Relaxed structures: SiC

In SiC, one Si atom in 18 was replaced by V, Zn or Se. All runs used one cell of 36 atoms, in which the atoms and the lattice relaxed.

V substituting for Si in SiC (P63mc), 1 in 18, spin-polarized, relaxed in r2SCAN (VASP):
{"group": "R3m", "cell": {"a": 9.264, "c": 15.161}, "sites": [["C", "3a", 0, 0, 0.0188], ["C", "3a", 0, 0, 0.3493], ["C", "3a", 0, 0, 0.6836], ["C", "9b", 0.2169, 0.4339, 0.5139], ["C", "9b", 0.2221, 0.4441, 0.8494], ["C", "9b", 0.2221, 0.4443, 0.1828], ["C", "18c", 0.0001, 0.3337, 0.6824], ["Si", "3a", 0, 0, 0.2236], ["Si", "3a", 0, 0, 0.5574], ["Si", "9b", 0.2213, 0.4425, 0.39], ["Si", "9b", 0.222, 0.4441, 0.7238], ["Si", "9b", 0.2222, 0.4444, 0.0574], ["Si", "18c", 0.0002, 0.3344, 0.8907], ["V", "3a", 0, 0, 0.8873]]}

V substituting for Si in SiC (P63mc), 1 in 18, spin-polarized, relaxed in PBEsol (VASP):
{"group": "R3m", "cell": {"a": 9.269, "c": 15.16}, "sites": [["C", "3a", 0, 0, 0.0178], ["C", "3a", 0, 0, 0.3493], ["C", "3a", 0, 0, 0.6835], ["C", "9b", 0.2176, 0.4351, 0.5142], ["C", "9b", 0.2221, 0.4443, 0.8492], ["C", "9b", 0.2222, 0.4443, 0.1828], ["C", "18c", 0, 0.3336, 0.6825], ["Si", "3a", 0, 0, 0.2236], ["Si", "3a", 0, 0, 0.5574], ["Si", "9b", 0.2214, 0.4429, 0.39], ["Si", "9b", 0.2221, 0.4441, 0.7236], ["Si", "9b", 0.2222, 0.1111, 0.3908], ["Si", "18c", 0.0005, 0.3345, 0.8908], ["V", "3a", 0, 0, 0.8873]]}

Zn substituting for Si in SiC (P63mc), 1 in 18, relaxed in r2SCAN (VASP):
{"group": "R3m", "cell": {"a": 9.24, "c": 15.274}, "sites": [["C", "3a", 0, 0, 0.025], ["C", "3a", 0, 0, 0.3489], ["C", "3a", 0, 0, 0.6822], ["C", "9b", 0.2138, 0.4276, 0.5109], ["C", "9b", 0.2216, 0.4431, 0.8499], ["C", "9b", 0.2222, 0.4443, 0.1819], ["C", "18c", 0.0011, 0.3344, 0.6817], ["Si", "3a", 0, 0, 0.2236], ["Si", "3a", 0, 0, 0.5572], ["Si", "9b", 0.221, 0.1105, 0.0582], ["Si", "9b", 0.2212, 0.4424, 0.3896], ["Si", "9b", 0.2221, 0.4442, 0.0568], ["Si", "18c", 0.0009, 0.3351, 0.5577], ["Zn", "3a", 0, 0, 0.8946]]}

Zn substituting for Si in SiC (P63mc), 1 in 18, relaxed in PBEsol (VASP):
{"group": "R3m", "cell": {"a": 9.244, "c": 15.284}, "sites": [["C", "3a", 0, 0, 0.0246], ["C", "3a", 0, 0, 0.3488], ["C", "3a", 0, 0, 0.6819], ["C", "9b", 0.2145, 0.429, 0.5111], ["C", "9b", 0.2216, 0.4432, 0.8499], ["C", "9b", 0.2221, 0.4442, 0.1819], ["C", "18c", 0.0011, 0.3343, 0.6817], ["Si", "3a", 0, 0, 0.2235], ["Si", "3a", 0, 0, 0.5571], ["Si", "9b", 0.2212, 0.1106, 0.0582], ["Si", "9b", 0.2213, 0.4427, 0.3896], ["Si", "9b", 0.2221, 0.4442, 0.0569], ["Si", "18c", 0.0008, 0.3323, 0.8911], ["Zn", "3a", 0, 0, 0.8948]]}

Se substituting for Si in SiC (P63mc), 1 in 18, relaxed in r2SCAN (VASP):
{"group": "R3m", "cell": {"a": 9.321, "c": 15.212}, "sites": [["C", "3a", 0, 0, 0.0263], ["C", "3a", 0, 0, 0.3493], ["C", "3a", 0, 0, 0.6848], ["C", "9b", 0.2086, 0.4172, 0.5113], ["C", "9b", 0.2215, 0.4431, 0.8499], ["C", "9b", 0.2219, 0.4438, 0.1828], ["C", "18c", 0.0004, 0.3326, 0.0151], ["Se", "3a", 0, 0, 0.889], ["Si", "3a", 0, 0, 0.2234], ["Si", "3a", 0, 0, 0.5575], ["Si", "9b", 0.2201, 0.4402, 0.3889], ["Si", "9b", 0.2206, 0.4411, 0.7251], ["Si", "9b", 0.2222, 0.4443, 0.0574], ["Si", "18c", 0.003, 0.3338, 0.2238]]}

Se substituting for Si in SiC (P63mc), 1 in 18, relaxed in PBEsol (VASP):
{"group": "R3m", "cell": {"a": 9.325, "c": 15.211}, "sites": [["C", "3a", 0, 0, 0.0259], ["C", "3a", 0, 0, 0.3493], ["C", "3a", 0, 0, 0.6847], ["C", "9b", 0.2094, 0.4189, 0.5115], ["C", "9b", 0.2216, 0.4432, 0.8499], ["C", "9b", 0.2219, 0.4439, 0.1829], ["C", "18c", 0.0004, 0.3326, 0.0152], ["Se", "3a", 0, 0, 0.8885], ["Si", "3a", 0, 0, 0.2233], ["Si", "3a", 0, 0, 0.5575], ["Si", "9b", 0.2202, 0.4405, 0.3888], ["Si", "9b", 0.2206, 0.4413, 0.725], ["Si", "9b", 0.2222, 0.4444, 0.0574], ["Si", "18c", 0.0027, 0.3335, 0.2239]]}
